Relaxed structures: GeS2

Shear strain was applied to GeS2 between [001] and [010]. The strain is the decrease of the right angle between them, in hundredths of a radian. Only the atoms relaxed in the strained cells.

GeS2 (Fdd2), +1.5% shear strain between [001] and [010], relaxed in r2SCAN (doubtful: two programs disagree under PBEsol):
{"group": "Cc", "cell": {"a": 7.936, "b": 11.174, "c": 11.97, "beta": 108.5}, "sites": [["Ge", "4a", 0.0139, 0.009, 0.7742], ["Ge", "4a", 0.2386, 0.2414, 0.2245], ["Ge", "4a", 0.3855, 0.3733, 0.5007], ["S", "4a", 0.0108, 0.0364, 0.4543], ["S", "4a", 0.0154, 0.2048, 0.7399], ["S", "4a", 0.0571, 0.2893, 0.0464], ["S", "4a", 0.1357, 0.3305, 0.3562], ["S", "4a", 0.2739, 0.0451, 0.2556], ["S", "4a", 0.2817, 0.4173, 0.6483]]}

GeS2 (Fdd2), +1.5% shear strain between [001] and [010], relaxed in PBEsol (doubtful: two programs disagree under PBEsol):
{"group": "Cc", "cell": {"a": 7.985, "b": 10.996, "c": 11.905, "beta": 108.73}, "sites": [["Ge", "4a", 0.0135, 0.0081, 0.7757], ["Ge", "4a", 0.2365, 0.2427, 0.2228], ["Ge", "4a", 0.3877, 0.3733, 0.5007], ["S", "4a", 0.0146, 0.2073, 0.7411], ["S", "4a", 0.0153, 0.0399, 0.4577], ["S", "4a", 0.0564, 0.2934, 0.0434], ["S", "4a", 0.1353, 0.334, 0.3554], ["S", "4a", 0.2715, 0.043, 0.254], ["S", "4a", 0.2818, 0.4143, 0.6492]]}

GeS2 (Fdd2), +3% shear strain between [001] and [010], relaxed in r2SCAN (doubtful: two programs disagree under PBEsol):
{"group": "Cc", "cell": {"a": 7.937, "b": 11.174, "c": 11.914, "beta": 107.73}, "sites": [["Ge", "4a", 0.0138, 0.0094, 0.7735], ["Ge", "4a", 0.238, 0.2417, 0.2238], ["Ge", "4a", 0.3859, 0.3716, 0.5014], ["S", "4a", 0.0114, 0.0348, 0.4547], ["S", "4a", 0.014, 0.2049, 0.7375], ["S", "4a", 0.057, 0.2909, 0.0469], ["S", "4a", 0.1368, 0.3295, 0.3584], ["S", "4a", 0.273, 0.0452, 0.2532], ["S", "4a", 0.2827, 0.4164, 0.6506]]}

GeS2 (Fdd2), +3% shear strain between [001] and [010], relaxed in PBEsol (doubtful: two programs disagree under PBEsol):
{"group": "Cc", "cell": {"a": 7.985, "b": 10.996, "c": 11.849, "beta": 107.96}, "sites": [["Ge", "4a", 0.0133, 0.0084, 0.7749], ["Ge", "4a", 0.236, 0.2429, 0.2222], ["Ge", "4a", 0.388, 0.3716, 0.5014], ["S", "4a", 0.0132, 0.2074, 0.7388], ["S", "4a", 0.0156, 0.0383, 0.458], ["S", "4a", 0.0565, 0.295, 0.044], ["S", "4a", 0.1366, 0.3328, 0.3577], ["S", "4a", 0.2706, 0.0429, 0.2515], ["S", "4a", 0.2828, 0.4133, 0.6514]]}

GeS2 (Fdd2), +4.5% shear strain between [001] and [010], relaxed in r2SCAN (doubtful: two programs disagree under PBEsol):
{"group": "Cc", "cell": {"a": 7.938, "b": 11.174, "c": 11.859, "beta": 106.95}, "sites": [["Ge", "4a", 0.0136, 0.0096, 0.7727], ["Ge", "4a", 0.2374, 0.2418, 0.2232], ["Ge", "4a", 0.3862, 0.3699, 0.502], ["S", "4a", 0.0116, 0.0333, 0.4549], ["S", "4a", 0.0126, 0.2049, 0.7353], ["S", "4a", 0.0572, 0.2923, 0.0474], ["S", "4a", 0.138, 0.3283, 0.3608], ["S", "4a", 0.2722, 0.0451, 0.2508], ["S", "4a", 0.2838, 0.4154, 0.6528]]}

GeS2 (Fdd2), +4.5% shear strain between [001] and [010], relaxed in PBEsol (doubtful: two programs disagree under PBEsol):
{"group": "Cc", "cell": {"a": 7.987, "b": 10.996, "c": 11.794, "beta": 107.19}, "sites": [["Ge", "4a", 0.0132, 0.0087, 0.7742], ["Ge", "4a", 0.2353, 0.2435, 0.2215], ["Ge", "4a", 0.3883, 0.3699, 0.5021], ["S", "4a", 0.0116, 0.2073, 0.736], ["S", "4a", 0.0171, 0.0363, 0.4587], ["S", "4a", 0.0557, 0.2968, 0.0446], ["S", "4a", 0.1378, 0.3322, 0.3599], ["S", "4a", 0.2698, 0.0434, 0.2493], ["S", "4a", 0.2838, 0.4123, 0.6538]]}
